Relaxed structures: TiNiCu

In TiNiCu, every Ti atom was replaced by Mn, Zr, Nb or Hf. Each began in the structure of TiNiCu, and the atoms and the lattice relaxed within its symmetry.

TiNiCu (I4mm), relaxed in WC (Quantum ESPRESSO):
{"group": "I4mm", "cell": {"a": 3.094, "c": 7.812}, "sites": [["Cu", "2a", 0, 0, 0.325], ["Ni", "2a", 0, 0, 0.6577], ["Ti", "2a", 0, 0, 0.9999]]}

TiNiCu (I4mm), relaxed in HSE06 (our DFT code):
{"group": "I4mm", "cell": {"a": 3.103, "c": 7.904}, "sites": [["Cu", "2a", 0, 0, 0.3249], ["Ni", "2a", 0, 0, 0.6559], ["Ti", "2a", 0, 0, 0.0018]]}

MnNiCu (I4mm), spin-polarized, unstable to distortion according to a learned potential, relaxed in PBEsol (our DFT code):
{"group": "I4mm", "cell": {"a": 2.946, "c": 7.943}, "sites": [["Cu", "2a", 0, 0, 0.3262], ["Mn", "2a", 0, 0, 0.9982], ["Ni", "2a", 0, 0, 0.6582]]}

MnNiCu (I4mm), spin-polarized, unstable to distortion according to a learned potential, relaxed in HSE06 (our DFT code):
{"group": "I4mm", "cell": {"a": 3.051, "c": 8.314}, "sites": [["Cu", "2a", 0, 0, 0.3208], ["Mn", "2a", 0, 0, 0.9987], ["Ni", "2a", 0, 0, 0.663]]}

ZrNiCu (I4mm), relaxed in PBEsol (our DFT code):
{"group": "I4mm", "cell": {"a": 3.279, "c": 8.075}, "sites": [["Cu", "2a", 0, 0, 0.3223], ["Ni", "2a", 0, 0, 0.6615], ["Zr", "2a", 0, 0, 0.9987]]}

ZrNiCu (I4mm), relaxed in HSE06 (our DFT code):
{"group": "I4mm", "cell": {"a": 3.313, "c": 8.116}, "sites": [["Cu", "2a", 0, 0, 0.3232], ["Ni", "2a", 0, 0, 0.6596], ["Zr", "2a", 0, 0, 0.9998]]}

NbNiCu (I4mm), unstable to distortion according to a learned potential, relaxed in PBEsol (our DFT code):
{"group": "I4mm", "cell": {"a": 3.133, "c": 8.035}, "sites": [["Cu", "2a", 0, 0, 0.318], ["Nb", "2a", 0, 0, 0.9969], ["Ni", "2a", 0, 0, 0.6678]]}

NbNiCu (I4mm), unstable to distortion according to a learned potential, relaxed in HSE06 (our DFT code):
{"group": "I4mm", "cell": {"a": 3.162, "c": 8.0}, "sites": [["Cu", "2a", 0, 0, 0.3187], ["Nb", "2a", 0, 0, 0.9963], ["Ni", "2a", 0, 0, 0.6675]]}

HfNiCu (I4mm), relaxed in WC (Quantum ESPRESSO):
{"group": "I4mm", "cell": {"a": 3.248, "c": 8.05}, "sites": [["Cu", "2a", 0, 0, 0.323], ["Hf", "2a", 0, 0, 0.9987], ["Ni", "2a", 0, 0, 0.6609]]}

HfNiCu (I4mm), relaxed in HSE06 (our DFT code):
{"group": "I4mm", "cell": {"a": 3.282, "c": 8.119}, "sites": [["Cu", "2a", 0, 0, 0.3234], ["Hf", "2a", 0, 0, 0.9999], ["Ni", "2a", 0, 0, 0.6593]]}

ZrNiCu (I4mm), held on the lattice of TiNiCu, relaxed in r2SCAN (our DFT code):
{"group": "I4mm", "cell": {"a": 3.104, "c": 7.864}, "sites": [["Cu", "2a", 0, 0, 0.3185], ["Ni", "2a", 0, 0, 0.6663], ["Zr", "2a", 0, 0, 0.9979]]}

ZrNiCu (I4mm), held on the lattice of TiNiCu, relaxed in PBEsol (our DFT code):
{"group": "I4mm", "cell": {"a": 3.092, "c": 7.809}, "sites": [["Cu", "2a", 0, 0, 0.3189], ["Ni", "2a", 0, 0, 0.666], ["Zr", "2a", 0, 0, 0.9977]]}

ZrNiCu (I4mm), held on the lattice of TiNiCu, relaxed in HSE06 (our DFT code):
{"group": "I4mm", "cell": {"a": 3.103, "c": 7.905}, "sites": [["Cu", "2a", 0, 0, 0.3187], ["Ni", "2a", 0, 0, 0.6651], ["Zr", "2a", 0, 0, 0.9988]]}
